KSeO2Cl (P21/m)

This crystal was modelled from KSeO2F (P21/m) by replacing F by Cl.

Our DFT code relaxed the cell in PBEsol, with our DFT code's soft PAW datasets, plane waves to 420 eV, Gaussian smearing of 0.02 eV. A copy was also relaxed with the hybrid HSE06 (our DFT code) and r2SCAN (our DFT code).

Computing times, on virtual CPUs of a shared AMD EPYC server
Method | k-points | One run
PBEsol (our DFT code) | 6×4×4 | 31 s on 1 CPU
r2SCAN (our DFT code) | 6×4×4 | 35 s on 1 CPU
MGGAC (VASP) | 6×4×4 | not given
RS-DDH (our DFT code) | 3×2×2 | 42 s on 1 CPU
HSE06 (our DFT code) | 4×3×3 | 47 s on 2 CPUs
One run is the wall time to compute the 10-atom cell from scratch, at fixed geometry with those k-points, plus any analysis of its bands, orbitals and charges, which differs between methods. One run of RS-DDH (our DFT code) leaves out the run for its permittivity. Semilocal runs correct the energies, forces and stresses of HSE06 (our DFT code) for a coarse k-mesh, and a single run's time leaves them out.

An atom moved by 1.0 Å as the cell relaxed, so its bonds may not be those that it was built with. The cell's proportions changed by 42% as it relaxed. The HSE06 k-mesh is coarse, which can put its gap about 0.05 eV off.

Property | PBEsol | HSE06 | r2SCAN
Band gap (eV) | 1.89 | 3.19 | 2.19
Formation energy (eV/atom) | −1.234 | −1.175 | −1.286
Volume per atom (Å³) | 22.58 | 24.59 | 22.47
Mean static permittivity | 34.2 | n/a | n/a

In PBEsol the gap is indirect; the valence edge is mainly Cl p and O p; the conduction edge is mainly Se p and O p. Local-orbital LDA in the program CP2K disagrees on the volume per atom, giving 20.17 Å³. The machine-learned potential SevenNet-0 has no result, as it relaxes the crystal to another structure.

At 0 K, PBEsol finds no imaginary vibration at the zone centre, though r2SCAN finds it unstable, with imaginary vibration at the zone centre (down to 27i cm⁻¹).

data_KSeO2Cl
_symmetry_space_group_name_H-M 'P21/m'
_symmetry_Int_Tables_number 11
_cell_length_a 5.067
_cell_length_b 5.684
_cell_length_c 7.839
_cell_angle_alpha 90
_cell_angle_beta 90.65
_cell_angle_gamma 90
loop_
_atom_site_label
_atom_site_fract_x
_atom_site_fract_y
_atom_site_fract_z
O1 0.7478 0.0178 0.3367
Cl1 0.245 0.25 0.1136
K1 0.2463 0.75 0.3436
Se1 0.7458 0.25 0.2104